Relaxed structures: Mg2SiO4

The amount of N in Mg2SiO4 was varied, by putting it in place of one O atom (site 2 of 2) in cells of 56, 28 and 14 atoms. In each cell the atoms and the lattice relaxed.

N substituting for O (site 2 of 2) in Mg2SiO4 (P-3m1), 3.12% N, spin-polarized, relaxed in PBEsol:
56
Lattice="4.8037 -5.1594 2.9733 4.804 5.1598 -2.9733 -4.8037 5.1597 8.9203" pbc="T T T"
Mg 2.4 2.578 -1.482
O 3.728 4.184 -1.299
O 3.74 1.936 -0.004
Si 4.463 3.436 -0.009
O 6.086 3.438 -0.009
Mg 2.393 5.142 0.021
O 3.751 4.181 1.295
Mg 2.448 2.559 1.499
Mg 7.206 2.567 1.485
O 3.739 -0.979 1.67
O 1.059 0.981 1.677
O 5.879 0.955 1.671
O 3.733 -3.225 2.973
Si 4.452 -1.724 2.978
O 6.08 -1.731 3.002
Mg 2.395 -0.005 2.966
O -1.313 1.676 2.976
Si 0.314 1.721 2.975
O 3.541 1.689 2.97
Si 5.163 1.71 2.967
O 5.875 3.213 2.965
N 1.024 3.307 2.973
Mg 4.796 5.156 2.98
O 3.708 -0.971 4.258
O 1.064 0.985 4.27
O 5.874 0.976 4.272
Mg 2.45 2.565 4.446
Mg 7.203 2.581 4.459
O -1.091 4.196 4.663
O 3.75 4.192 4.652
O 1.07 6.149 4.655
O -1.07 1.941 5.947
Si -0.348 3.44 5.942
O 1.281 3.438 5.918
Mg 2.397 5.161 5.927
Mg 4.804 0.039 5.95
O 3.739 1.95 5.951
Si 4.464 3.45 5.956
O 6.087 3.446 5.956
Mg -2.398 5.164 5.954
O -1.278 6.885 5.95
Si 0.347 6.889 5.954
O 1.071 8.388 5.956
O -1.06 4.187 7.249
O 3.727 4.196 7.246
O 1.075 6.13 7.243
Mg -2.399 2.586 7.438
Mg 2.401 2.583 7.43
O 1.075 0.974 7.622
O -1.276 1.717 8.917
Si 0.348 1.72 8.918
O 1.075 3.218 8.92
Mg 0.009 5.154 8.919
Mg 4.79 5.16 8.914
O 1.07 0.972 10.218
Mg -2.395 2.573 10.405

N substituting for O (site 2 of 2) in Mg2SiO4 (P-3m1), 6.25% N, spin-polarized, relaxed in PBEsol:
28
Lattice="0.0001 5.1666 2.9744 -0.0001 -5.1666 2.9744 9.634 0.0002 0" pbc="T T T"
Mg 2.456 2.573 1.497
Mg 7.226 2.57 1.489
O 3.754 -0.972 1.679
O 8.549 -0.978 1.683
O 1.064 1.011 1.681
O 5.894 0.954 1.673
Mg 9.614 -5.126 2.974
O 3.755 -3.22 2.974
O 8.561 -3.225 2.974
O 1.282 -1.717 2.974
Si 4.479 -1.719 2.974
O 6.103 -1.736 2.974
Si 9.283 -1.724 2.974
Mg 2.399 0.001 2.974
Mg 7.219 -0.019 2.974
Si 0.315 1.747 2.974
O 3.554 1.691 2.974
Si 5.177 1.699 2.974
O 8.322 1.682 2.974
O 5.89 3.202 2.974
N 1.033 3.33 2.974
Mg 4.821 5.153 2.974
O 3.754 -0.972 4.27
O 8.549 -0.978 4.265
O 1.064 1.011 4.268
O 5.894 0.954 4.276
Mg 2.456 2.573 4.452
Mg 7.226 2.57 4.46

N substituting for O (site 2 of 2) in Mg2SiO4 (P-3m1), 12.5% N, spin-polarized, relaxed in PBEsol:
14
Lattice="-4.8435 -0.0016 0 0 0 -5.9534 -0.0017 -5.1787 -2.9767" pbc="T T T"
Mg -2.374 -2.613 -7.43
O -3.771 -4.182 -7.251
Si -4.515 -3.451 -5.953
O -1.299 -3.524 -5.953
N -3.809 -1.863 -5.953
O -3.771 -4.182 -4.656
Mg -2.374 -2.613 -4.477
O -1.081 -0.983 -4.266
Mg -0.016 -5.154 -2.977
O -1.067 -3.231 -2.977
O -3.555 -1.736 -2.977
Si -0.344 -1.726 -2.977
Mg -2.438 -0.019 -2.977
O -1.081 -0.983 -1.688
